Crystal record: GaSc4Al2N7 (I4mm)

GaSc4Al2N7 was modelled from YSc4Al2N7 (I4mm; itself made from ScN by substitution) by replacing Y by Ga.

Structure relaxed by PBE in the program VASP. Also run on that structure: MS2 (VASP). Relaxed separately: the machine-learned potential PET-MAD-S 1.6.

Computing times, on virtual CPUs of a shared server
Method | k-points | One run
PBE (VASP) | 7×7×7 | 4.4 min on 1 CPU
MS2 (VASP) | 7×7×7 | 16 min on 2 CPUs
PET-MAD-S 1.6 | n/a | under 1 s on 1 CPU
One run is the wall time to compute the 14-atom cell from scratch, at fixed geometry with those k-points, plus any analysis of its bands, orbitals and charges, which differs between methods.

The crystal is tetragonal (I4mm). Its primitive cell in fractional coordinates:
a, b, c = 3.129, 3.129, 15.249 Å; α, β, γ = 95.89°, 84.11°, 90°
N 0.9258 0.0742 0.1484
N 0.3621 0.6379 0.2759
N 0.7885 0.2115 0.4229
N 0.2116 0.7884 0.5768
N 0.6425 0.3575 0.715
N 0.0734 0.9266 0.8532
N 0.4952 0.5048 0.0096
Al 0.4271 0.5729 0.1458
Al 0.1427 0.8573 0.7146
Sc 0.9963 0.0037 0.0073
Sc 0.2899 0.7101 0.4202
Sc 0.713 0.287 0.5739
Sc 0.5722 0.4278 0.8556
Ga 0.8596 0.1404 0.2807

Sc has 6 N at 2.12 to 2.36 Å; Al has 6 N at 1.96 to 2.21 Å; Ga has 6 N at 2.00 to 2.21 Å.

Property | Method and value
Band gap (eV) | PBE gives 0.31, MS2 gives 0.65
Formation energy (eV/atom) | PBE gives −1.354, PET-MAD-S 1.6 gives −1.642
Volume per atom (Å³) | PBE gives 10.55, PET-MAD-S 1.6 gives 10.26
Harmonic-mean electron mass (m_e) | PBE gives 0.238
Harmonic-mean hole mass (m_e) | PBE gives 0.36

In PBE the gap is direct; the valence edge is mainly N p; the conduction edge is mainly Sc d.

At 0 K, PET-MAD-S 1.6 finds it unstable, with imaginary vibration at the zone centre (down to 59i cm⁻¹).